Tl2PdO2 (Cmc21)

Tl2PdO2 was derived from K2PdS2 (Cmc21) by replacing S by O, then replacing K by Tl.

Method
Our DFT code relaxed the cell in r2SCAN, with our DFT code's soft PAW datasets, plane waves to 500 eV, Gaussian smearing of 0.02 eV. A copy was also relaxed with the hybrid HSE06 (our DFT code) and PBEsol (our DFT code).

Computing times, on virtual CPUs of a shared AMD EPYC server
Method | k-points | One run
r2SCAN (our DFT code) | 9×9×3 | 1.8 min on 1 CPU
r2SCAN (VASP) | 9×9×3 | not given
PBEsol (our DFT code) | 9×9×3 | 73 s on 1 CPU
r2SCAN+D3(BJ)-ATM (our DFT code) | 9×9×3 | 64 s on 1 CPU
HLE17 (VASP) | 9×9×3 | not given
r2SCAN0 (our DFT code) | 5×5×2 | 2 min on 2 CPUs
HSE06 (our DFT code) | 5×5×2 | 68 s on 2 CPUs
One run is the wall time to compute the 10-atom cell from scratch, at fixed geometry with those k-points, plus any analysis of its bands, orbitals and charges, which differs between methods. Semilocal runs correct the energies, forces and stresses of r2SCAN0 (our DFT code) and HSE06 (our DFT code) for a coarse k-mesh, and a single run's time leaves them out.

An atom moved by 1.0 Å as the cell relaxed, so its bonds may not be those that it was built with. The cell's proportions changed by 27% as it relaxed. Spin-orbit coupling is left out of the properties listed below, though the crystal holds Tl. The HSE06 k-mesh is coarse, which can put its gap about 0.05 eV off.

Structure
The crystal is orthorhombic, Cmc21 (No. 36), with a = 3.142 Å, b = 10.480 Å, c = 12.140 Å. Its sites are O 4a (0, 0.0083, 0.6534), 4a (0, 0.7430, 0.1213); Tl 4a (0, 0.1180, 0.9888), 4a (0, 0.6163, 0.2858); Pd 4a (0, 0.3673, 0.1372).

Stability
At 0 K, r2SCAN finds no imaginary vibration at the zone centre.

Properties
Property | r2SCAN | HSE06 | PBEsol
Band gap (eV) | 0.39 | 1.16 | 0.03
Formation energy (eV/atom) | −0.607 | −0.516 | −0.506
Volume per atom (Å³) | 19.99 | 21.76 | 18.84
Bulk modulus (GPa) | n/a | n/a | 29
Harmonic-mean electron mass (m_e) | 0.414 | 0.327 | n/a
Harmonic-mean hole mass (m_e) | 0.69 | 0.68 | n/a

In r2SCAN the gap is indirect; the valence edge is mainly O p, Pd d and Tl s; the conduction edge is mainly Tl p and Pd d. r2SCAN0 typically makes a semiconductor's gap 0.7 eV too wide. The hybrid r2SCAN0 in our DFT code disagrees on the band gap, giving 2.00 eV. The machine-learned potential MACE-MPA-0 has no result, as it relaxes the crystal to another structure.